Relaxed structures from a DFT study of InGaZnO4 (R3m) with Al on 4% of the Zn sites (4.9×10²⁰ cm⁻³); crystal with Ga and Zn in separate layers, periodic array of neutral dopants, at the undoped r2SCAN lattice

They can include metastable forms, forms that only their symmetry keeps from distorting, and reference structures, such as a clean host or a free molecule. Many lattices were held, and may come from another functional.

A doped cell (1 Al, 25 Ga, 25 In, 100 O and 24 Zn atoms), relaxed in r2SCAN on the undoped crystal's lattice:
175
Lattice="0 -9.557 -8.5883 8.2766 -4.7785 8.5883 -8.2766 -4.7785 8.5883" pbc="T T T"
Ga -1.645 -10.519 -6.051
Ga 1.645 -10.519 -6.051
O 0 -9.559 -6.061
Ga 0 -7.647 -6.063
O -1.629 -10.528 -4.073
O 1.629 -10.528 -4.073
O 0 -7.643 -4.108
In -4.971 -12.426 -3.044
In -1.664 -12.429 -3.016
In 1.664 -12.429 -3.016
In 4.971 -12.426 -3.044
In -3.313 -9.556 -3.043
In 3.313 -9.556 -3.043
In 0 -9.547 -3.016
In -1.656 -6.684 -3.044
In 1.656 -6.684 -3.044
In 0 -3.82 -3.043
O -3.313 -11.469 -1.975
O 3.313 -11.469 -1.975
O -1.656 -8.599 -1.975
O 1.656 -8.599 -1.975
O 0 -5.731 -1.985
O 0 -11.468 -1.809
Zn -6.62 -11.476 -0.01
Zn -3.311 -11.466 -0.008
Al 0 -11.468 0.003
Zn 3.311 -11.466 -0.008
Zn 6.62 -11.476 -0.01
Zn -1.657 -8.603 -0.008
Zn 1.657 -8.603 -0.008
Zn -3.304 -5.731 -0.01
Zn 0 -5.718 -0.021
Zn 3.304 -5.731 -0.01
O -4.951 -12.434 0.55
O 4.951 -12.434 0.55
O -1.509 -12.34 0.482
O 1.509 -12.34 0.482
O 0 -9.726 0.482
O -3.306 -9.56 0.547
O 3.306 -9.56 0.547
O -1.639 -6.698 0.55
O 1.639 -6.698 0.55
O 0 -3.818 0.561
Ga -3.318 -15.286 2.522
Ga 0 -15.281 2.516
Ga 3.318 -15.286 2.522
O -4.981 -14.344 2.532
O -1.661 -14.303 2.45
O 1.661 -14.303 2.45
O 4.981 -14.344 2.532
Ga -4.965 -12.433 2.522
Ga 4.965 -12.433 2.522
O -6.616 -11.475 2.503
O -3.286 -11.489 2.45
O 0 -11.468 2.468
O 3.286 -11.489 2.45
O 6.616 -11.475 2.503
Ga -6.618 -9.56 2.52
Ga -3.302 -9.562 2.516
Ga 3.302 -9.562 2.516
Ga 6.618 -9.56 2.52
O -4.956 -8.607 2.501
O -1.625 -8.613 2.45
O 1.625 -8.613 2.45
O 4.956 -8.607 2.501
Ga -4.962 -6.691 2.52
Ga -1.647 -6.686 2.522
Ga 1.647 -6.686 2.522
Ga 4.962 -6.691 2.52
O -3.303 -5.736 2.503
O 0 -5.717 2.532
O 3.303 -5.736 2.503
Ga -3.31 -3.822 2.525
Ga 0 -3.811 2.537
Ga 3.31 -3.822 2.525
O -1.654 -2.866 2.527
O 1.654 -2.866 2.527
Ga -1.647 -12.419 2.559
Ga 1.647 -12.419 2.559
Ga 0 -9.567 2.559
O -3.299 -15.284 4.474
O 0 -15.272 4.462
O 3.299 -15.284 4.474
O -4.954 -12.418 4.474
O -1.645 -12.418 4.491
O 1.645 -12.418 4.491
O 4.954 -12.418 4.474
O -6.619 -9.556 4.471
O -3.294 -9.567 4.462
O 0 -9.569 4.491
O 3.294 -9.567 4.462
O 6.619 -9.556 4.471
O -4.966 -6.692 4.471
O -1.655 -6.704 4.474
O 1.655 -6.704 4.474
O 4.966 -6.692 4.471
O -3.312 -3.824 4.481
O 0 -3.793 4.515
O 3.312 -3.824 4.481
In 0 -17.202 5.54
In -4.966 -8.601 5.54
In 4.966 -8.601 5.54
In -6.624 -5.736 5.545
In -3.315 -5.738 5.544
In 0 -5.737 5.545
In 3.315 -5.738 5.544
In 6.624 -5.736 5.545
In -1.654 -14.336 5.567
In 1.654 -14.336 5.567
In -3.311 -11.467 5.567
In 0 -11.468 5.595
In 3.311 -11.467 5.567
In -1.657 -8.602 5.567
In 1.657 -8.602 5.567
O -1.652 -16.25 6.607
O 1.652 -16.25 6.607
O -3.314 -13.382 6.61
O 0 -13.385 6.621
O 3.314 -13.382 6.61
O -4.967 -10.509 6.607
O -1.66 -10.51 6.621
O 1.66 -10.51 6.621
O 4.967 -10.509 6.607
O -6.621 -7.646 6.605
O -3.314 -7.647 6.607
O 0 -7.642 6.61
O 3.314 -7.647 6.607
O 6.621 -7.646 6.605
O -4.969 -4.78 6.603
O -1.657 -4.78 6.613
O 1.657 -4.78 6.613
O 4.969 -4.78 6.603
Zn -3.31 -13.379 8.58
Zn 0 -13.385 8.591
Zn 3.31 -13.379 8.58
Zn -1.66 -10.51 8.591
Zn 1.66 -10.51 8.591
Zn -6.625 -7.644 8.573
Zn -3.317 -7.641 8.579
Zn 0 -7.647 8.58
Zn 3.317 -7.641 8.579
Zn 6.625 -7.644 8.573
Zn -4.98 -4.787 8.567
Zn -1.653 -4.78 8.58
Zn 1.653 -4.78 8.58
Zn 4.98 -4.787 8.567
O 0 -17.208 9.143
O -1.66 -14.343 9.138
O 1.66 -14.343 9.138
O -3.319 -11.469 9.138
O 0 -11.468 9.136
O 3.319 -11.469 9.138
O -4.971 -8.598 9.143
O -1.659 -8.594 9.138
O 1.659 -8.594 9.138
O 4.971 -8.598 9.143
O -6.625 -5.736 9.15
O -3.312 -5.716 9.138
O 0 -5.728 9.136
O 3.312 -5.716 9.138
O 6.625 -5.736 9.15
O 0 -13.383 11.085
Ga 0 -11.468 11.108
O -1.658 -10.511 11.085
O 1.658 -10.511 11.085
Ga -1.656 -8.597 11.108
Ga 1.656 -8.597 11.108
O -3.313 -7.638 11.091
O 0 -7.634 11.089
O 3.313 -7.638 11.091
O 0 -11.468 13.059
O -1.653 -8.6 13.059
O 1.653 -8.6 13.059
O 0 -9.556 15.193
Zn 0 -9.561 17.161
